Relaxed structures: V4Al5

In V4Al5, a fraction x of the V atoms was replaced by Cr. Every composition used one cell of 9 atoms with 4 of these sites, and the atoms and the lattice relaxed.

V4Al5 (I4/mmm), relaxed in PBEsol (our DFT code):
{"group": "I4/mmm", "cell": {"a": 8.458, "c": 3.548}, "sites": [["Al", "2a", 0, 0, 0], ["Al", "8h", 0.1704, 0.1704, 0.5], ["V", "8i", 0, 0.3341, 0]]}

V4Al5 (I4/mmm), relaxed in vdW-DF2 (VASP):
{"group": "I4/mmm", "cell": {"a": 8.562, "c": 3.657}, "sites": [["Al", "2a", 0, 0, 0], ["Al", "8h", 0.1703, 0.1703, 0.5], ["V", "8i", 0, 0.33, 0]]}

V4Al5 (I4/mmm), relaxed in HSE06 (our DFT code):
{"group": "I4/mmm", "cell": {"a": 8.456, "c": 3.552}, "sites": [["Al", "2a", 0, 0, 0], ["Al", "8h", 0.1706, 0.1706, 0.5], ["V", "8i", 0, 0.3319, 0]]}

V3CrAl5 (Imm2), spin-polarized, relaxed in r2SCAN (our DFT code) (doubtful):
{"group": "Imm2", "cell": {"a": 3.733, "b": 8.452, "c": 8.456}, "sites": [["Al", "2a", 0, 0, 0.9989], ["Al", "4d", 0, 0.3312, 0.6687], ["Al", "4d", 0, 0.3322, 0.3316], ["Cr", "2a", 0, 0, 0.6734], ["V", "2a", 0, 0, 0.3247], ["V", "4d", 0, 0.3241, 0.0011]]}

V2Cr2Al5 (Immm), spin-polarized, unstable to distortion according to a learned potential, relaxed in vdW-DF2 (VASP):
{"group": "Immm", "cell": {"a": 3.766, "b": 8.25, "c": 8.412}, "sites": [["Al", "2a", 0, 0, 0], ["Al", "8l", 0, 0.3292, 0.3296], ["Cr", "4i", 0, 0, 0.3239], ["V", "4g", 0, 0.3425, 0]]}

V2Cr2Al5 (Immm), spin-polarized, unstable to distortion according to a learned potential, relaxed in r2SCAN (our DFT code) (doubtful):
{"group": "Immm", "cell": {"a": 3.823, "b": 8.378, "c": 8.38}, "sites": [["Al", "2a", 0, 0, 0], ["Al", "8l", 0, 0.3313, 0.3325], ["Cr", "4g", 0, 0.3259, 0], ["V", "4i", 0, 0, 0.325]]}

VCr3Al5 (Imm2), spin-polarized, relaxed in r2SCAN (our DFT code) (doubtful):
{"group": "Imm2", "cell": {"a": 3.86, "b": 8.432, "c": 8.174}, "sites": [["Al", "2a", 0, 0, 0.0006], ["Al", "4d", 0, 0.3278, 0.3312], ["Al", "4d", 0, 0.3338, 0.6729], ["Cr", "2a", 0, 0, 0.3317], ["Cr", "4d", 0, 0.3222, 0.0015], ["V", "2a", 0, 0, 0.6564]]}

Cr4Al5 (I4/mmm), spin-polarized, unstable to distortion according to a learned potential, relaxed in vdW-DF2 (VASP):
{"group": "I4/mmm", "cell": {"a": 8.075, "c": 3.859}, "sites": [["Al", "2a", 0, 0, 0], ["Al", "8h", 0.1713, 0.1713, 0.5], ["Cr", "8i", 0, 0.339, 0]]}

Cr4Al5 (I4/mmm), spin-polarized, unstable to distortion according to a learned potential, relaxed in r2SCAN (our DFT code) (doubtful):
{"group": "I4/mmm", "cell": {"a": 8.211, "c": 3.9}, "sites": [["Al", "2a", 0, 0, 0], ["Al", "8h", 0.1693, 0.1693, 0.5], ["Cr", "8i", 0, 0.33, 0]]}
